Trigonal LiAl2BiO6 from first principles

LiAl2BiO6 was modelled from LiSc2BiO6 (R3) by replacing Sc by Al.

The geometry is from r2SCAN (our DFT code, 500 eV cutoff) under symmetry constraints. Single-point runs followed with G0W0@HSE06 (VASP). Values from PBEsol (our DFT code) follow a separate relaxation.

Computing times, on virtual CPUs of a shared AMD EPYC server
Method | k-points | One run
r2SCAN (our DFT code) | 5×5×5 | 27 s on 1 CPU
PBEsol (our DFT code) | 5×5×5 | 16 s on 1 CPU
r2SCAN+D3(BJ) (our DFT code) | 5×5×5 | 16 s on 1 CPU
HSE06 (our DFT code) | 3×3×3 | 24 s on 1 CPU
G0W0@HSE06 (VASP) | 3×3×3 | not given
QSGW (VASP) | 2×2×2 | not given
One run is the wall time to compute the 10-atom cell from scratch, at fixed geometry with those k-points, plus any analysis of its bands, orbitals and charges, which differs between methods.

The G0W0@HSE06 gap is rough, as its basis and k-mesh aren't fully converged. Spin-orbit coupling is left out of the properties listed below, though the crystal holds Bi.

{"space_group": "R3 (No. 146, hexagonal axes)", "abc_angstrom": [5.064, 5.064, 13.43], "angles": [90, 90, 120], "sites": [["Li", "3a", 0, 0, 0.9978], ["O", "9b", 0.3446, 0.057, 0.2111], ["O", "9b", 0.0139, 0.6173, 0.0452], ["Al", "3a", 0, 0, 0.2846], ["Al", "3a", 0, 0, 0.778], ["Bi", "3a", 0, 0, 0.4923]]}

Property | r2SCAN | G0W0@HSE06 | PBEsol
Band gap (eV) | 1.64 | 3.57 | 1.15
Formation energy (eV/atom) | −2.245 | n/a | −2.118
Volume per atom (Å³) | 9.94 | n/a | 9.99
Mean static permittivity | 12.4 | n/a | n/a
Bulk modulus (GPa) | n/a | n/a | 152

In r2SCAN the gap is nearly direct; the valence edge is mainly O p; the conduction edge is mainly O p and Bi s. QSGW tends to overestimate gaps. The self-consistent QSGW in the program VASP gives a band gap of 3.90 eV. RPA@r2SCAN in the program VASP has no result, as it didn't converge within the allowed steps.

At 0 K, r2SCAN finds no imaginary vibration at the zone centre.